Relaxed structures: IrPtSi

One point defect at a time was put into IrPtSi: Pt vacancy; Si interstitial. The perfect cell has 48 atoms. Its lattice was held, and the atoms relaxed.

IrPtSi (F-43m), relaxed in SCAN+rVV10 (VASP):
{"group": "F-43m", "cell": {"a": 5.574}, "sites": [["Ir", "4a", 0, 0, 0], ["Pt", "4b", 0, 0, 0.5], ["Si", "4c", 0.25, 0.25, 0.25]]}

A neutral Pt vacancy in IrPtSi (F-43m), 48-atom cell, relaxed in r2SCAN (our DFT code):
{"group": "I-43m", "cell": {"a": 11.275}, "sites": [["Ir", "8c", 0.2477, 0.2477, 0.7523], ["Ir", "12d", 0, 0.25, 0.5], ["Ir", "12e", 0, 0, 0.2476], ["Pt", "6b", 0, 0, 0.5], ["Pt", "24g", 0.0009, 0.2487, 0.2487], ["Si", "8c", 0.118, 0.118, 0.882], ["Si", "24g", 0.1247, 0.3742, 0.6258]]}

A neutral Pt vacancy in IrPtSi (F-43m), 48-atom cell, relaxed in PBEsol (our DFT code):
{"group": "I-43m", "cell": {"a": 11.244}, "sites": [["Ir", "8c", 0.2473, 0.2473, 0.7527], ["Ir", "12d", 0, 0.25, 0.5], ["Ir", "12e", 0, 0, 0.2485], ["Pt", "6b", 0, 0, 0.5], ["Pt", "24g", 0.001, 0.2486, 0.2486], ["Si", "8c", 0.1172, 0.1172, 0.8828], ["Si", "24g", 0.1246, 0.3739, 0.6261]]}

A neutral Pt vacancy in IrPtSi (F-43m), 48-atom cell, relaxed in SCAN+rVV10 (VASP):
{"group": "I-43m", "cell": {"a": 11.148}, "sites": [["Ir", "8c", 0.2474, 0.2474, 0.7526], ["Ir", "12d", 0, 0.25, 0.5], ["Ir", "12e", 0, 0, 0.2487], ["Pt", "6b", 0, 0, 0.5], ["Pt", "24g", 0.001, 0.2487, 0.2487], ["Si", "8c", 0.1179, 0.1179, 0.8821], ["Si", "24g", 0.1247, 0.3739, 0.6261]]}

A neutral Si interstitial in IrPtSi (F-43m), 48-atom cell, relaxed in r2SCAN (our DFT code):
{"group": "I-43m", "cell": {"a": 11.275}, "sites": [["Ir", "8c", 0.1235, 0.1235, 0.1235], ["Ir", "24g", 0.124, 0.3748, 0.3748], ["Pt", "8c", 0.1266, 0.1266, 0.8734], ["Pt", "24g", 0.1253, 0.3741, 0.6259], ["Si", "2a", 0, 0, 0], ["Si", "8c", 0.2496, 0.2496, 0.7504], ["Si", "12d", 0, 0.25, 0.5], ["Si", "12e", 0, 0, 0.2579]]}

A neutral Si interstitial in IrPtSi (F-43m), 48-atom cell, relaxed in PBEsol (our DFT code):
{"group": "I-43m", "cell": {"a": 11.244}, "sites": [["Ir", "8c", 0.1237, 0.1237, 0.1237], ["Ir", "24g", 0.124, 0.3747, 0.3747], ["Pt", "8c", 0.1268, 0.1268, 0.8732], ["Pt", "24g", 0.1253, 0.3741, 0.6259], ["Si", "2a", 0, 0, 0], ["Si", "8c", 0.2497, 0.2497, 0.7503], ["Si", "12d", 0, 0.25, 0.5], ["Si", "12e", 0, 0, 0.2578]]}

A neutral Si interstitial in IrPtSi (F-43m), 48-atom cell, relaxed in SCAN+rVV10 (VASP):
{"group": "I-43m", "cell": {"a": 11.148}, "sites": [["Ir", "8c", 0.1243, 0.1243, 0.1243], ["Ir", "24g", 0.1242, 0.3746, 0.3746], ["Pt", "8c", 0.1265, 0.1265, 0.8735], ["Pt", "24g", 0.1251, 0.3743, 0.6257], ["Si", "2a", 0, 0, 0], ["Si", "8c", 0.2498, 0.2498, 0.7502], ["Si", "12d", 0, 0.25, 0.5], ["Si", "12e", 0, 0, 0.2574]]}
